Relaxed structures: Cu3V2O8

In Cu3V2O8, one V atom in 4 was replaced by Si or Ru. All runs used one cell of 26 atoms, in which the atoms and the lattice relaxed.

Cu3V2O8 (P21/c), spin-polarized, not the ground state, relaxed in HISS:
{"group": "P2_1/c", "cell": {"a": 6.186, "b": 7.91, "c": 6.562, "beta": 110.14}, "sites": [["Cu", "2a", 0, 0, 0], ["Cu", "4e", 0.2638, 0.2437, 0.3952], ["O", "4e", 0.0293, 0.7367, 0.5543], ["O", "4e", 0.2265, 0.0096, 0.8535], ["O", "4e", 0.2503, 0.0036, 0.4456], ["O", "4e", 0.4926, 0.2183, 0.2617], ["V", "4e", 0.2548, 0.6165, 0.1498]]}

Si substituting for V in Cu3V2O8 (P21/c), 1 in 4, spin-polarized, not the ground state, relaxed in r2SCAN:
26
Lattice="-6.1452 0.027 -0.0536 2.2473 -0.0053 -6.0238 0.0347 -7.8388 0.0057" pbc="T T T"
Cu -3.828 -7.774 -6.068
O -3.849 -5.908 -5.797
O 0.571 -3.928 -5.63
Cu 0.354 -5.83 -5.506
O 0.524 -7.772 -5.21
V -2.642 -4.786 -5.169
O -1.311 -5.67 -4.617
O -1.501 -1.741 -4.458
O -3.247 -3.758 -3.857
V -0.093 -0.928 -3.919
Cu -3.207 -1.844 -3.68
O -3.434 -0.026 -3.49
O 1.107 -2.122 -3.265
Cu -4.949 -3.979 -2.983
O -4.903 -5.848 -2.679
O -0.584 -0.016 -2.632
Cu -0.708 -5.99 -2.354
Si -3.738 -6.938 -2.178
O -0.563 -4.032 -2.165
O -2.453 -6.108 -1.634
O -2.53 -2.115 -1.468
O -4.402 -0.008 -0.958
V -1.193 -2.989 -0.901
Cu -4.248 -1.923 -0.698
O -4.426 -3.81 -0.422
O -0.007 -1.836 -0.262

Si substituting for V in Cu3V2O8 (P21/c), 1 in 4, spin-polarized, not the ground state, relaxed in PBEsol:
26
Lattice="-6.1175 0.0253 -0.062 2.229 -0.0142 -6.0449 0.0325 -7.8311 -0.0065" pbc="T T T"
Cu -3.825 -7.778 -6.111
O -3.841 -5.924 -5.833
O 0.568 -3.95 -5.674
Cu 0.345 -5.831 -5.547
O 0.523 -7.758 -5.271
V -2.644 -4.79 -5.193
O -1.297 -5.669 -4.648
O -1.475 -1.732 -4.483
O -3.242 -3.789 -3.873
V -0.079 -0.92 -3.942
Cu -3.18 -1.854 -3.686
O -3.452 -0.023 -3.505
O 1.075 -2.137 -3.287
Cu -4.939 -3.971 -3.014
O -0.548 -7.829 -2.652
O -4.902 -5.83 -2.674
Cu -0.71 -5.996 -2.376
Si -3.732 -6.941 -2.199
O -0.574 -4.058 -2.191
O -2.441 -6.097 -1.646
O -2.528 -2.126 -1.485
V -1.18 -2.995 -0.924
O -4.378 -0.013 -0.937
Cu -4.231 -1.93 -0.705
O -4.42 -3.792 -0.429
O -0.006 -1.825 -0.276

Si substituting for V in Cu3V2O8 (P21/c), 1 in 4, spin-polarized, not the ground state, relaxed in HSE06:
26
Lattice="-6.1237 0.0374 -0.0615 2.2337 0.0253 -6.2423 0.0474 -7.8421 0.0506" pbc="T T T"
O -3.831 -5.873 -5.928
O 0.57 -3.886 -5.897
Cu 0.337 -5.803 -5.699
O 0.51 -7.762 -5.299
V -2.643 -4.733 -5.329
O -1.326 -5.594 -4.788
O -1.537 -1.69 -4.56
V -0.1 -0.9 -4.071
O -3.231 -3.678 -4.021
Cu -3.226 -1.811 -3.821
O -3.424 -0.036 -3.579
O 1.118 -2.093 -3.418
Cu -4.898 -3.959 -3.058
O -0.548 0.003 -2.809
O -4.83 -5.828 -2.709
Cu -0.661 -5.966 -2.37
Si -3.707 -6.942 -2.196
O -0.526 -4.005 -2.174
O -2.397 -6.173 -1.643
O -2.525 -2.15 -1.512
O -4.413 -0.008 -1.046
V -1.192 -2.989 -0.933
Cu -4.246 -1.911 -0.739
O -4.42 -3.811 -0.342
O -0.031 -1.828 -0.302
Cu -6.041 -7.76 -0.014

Ru substituting for V in Cu3V2O8 (P21/c), 1 in 4, spin-polarized, not the ground state, relaxed in r2SCAN (doubtful):
26
Lattice="-6.2962 -0.0359 -0.0543 2.2993 0.0181 -5.9829 -0.0456 -7.9597 0.0074" pbc="T T T"
O -3.975 -6.111 -5.724
O 0.578 -4.006 -5.57
Cu 0.393 -5.895 -5.306
O 0.447 -7.855 -5.14
V -2.762 -4.944 -5.141
O -1.377 -5.766 -4.571
O -1.501 -1.794 -4.433
O -3.392 -3.946 -3.857
V -0.147 -0.918 -3.876
Cu -3.238 -1.982 -3.634
O -3.387 -0.075 -3.546
O 1.102 -2.027 -3.288
Cu 1.123 -3.932 -3.001
O -5.155 -5.901 -2.794
O -0.635 -7.904 -2.573
Cu -0.805 -5.984 -2.403
Ru -3.879 -7.04 -2.154
O -0.641 -4.042 -2.166
O -2.508 -6.125 -1.528
O -2.66 -2.205 -1.431
V -1.282 -3.048 -0.88
O -4.559 -0.148 -0.881
Cu -4.414 -2.115 -0.656
O -4.606 -4.023 -0.464
O -0.058 -1.899 -0.3
Cu -0.047 -0.014 -0.027

Ru substituting for V in Cu3V2O8 (P21/c), 1 in 4, spin-polarized, not the ground state, relaxed in PBEsol (doubtful):
26
Lattice="-6.2801 -0.0398 -0.0768 2.2723 0.0048 -6.0053 -0.0505 -7.9124 -0.0122" pbc="T T T"
O -3.98 -6.103 -5.726
O 0.57 -3.988 -5.626
Cu 0.362 -5.854 -5.34
O 0.434 -7.805 -5.185
V -2.78 -4.922 -5.164
O -1.386 -5.731 -4.568
O -1.525 -1.787 -4.481
O -3.413 -3.924 -3.877
V -0.166 -0.923 -3.913
Cu -3.245 -1.959 -3.671
O -3.399 -0.086 -3.569
O 1.089 -2.039 -3.329
Cu 1.093 -3.933 -3.042
O -5.178 -5.882 -2.76
O -0.673 -7.871 -2.626
Cu -0.861 -5.972 -2.439
Ru -3.853 -6.988 -2.206
O -0.646 -4.054 -2.207
O -2.506 -6.142 -1.464
O -2.64 -2.188 -1.471
O -4.572 -0.167 -0.954
V -1.258 -3.026 -0.921
Cu -4.388 -2.116 -0.725
O -4.593 -3.993 -0.471
O -0.027 -1.868 -0.354
Cu -0.047 -0.003 -0.052
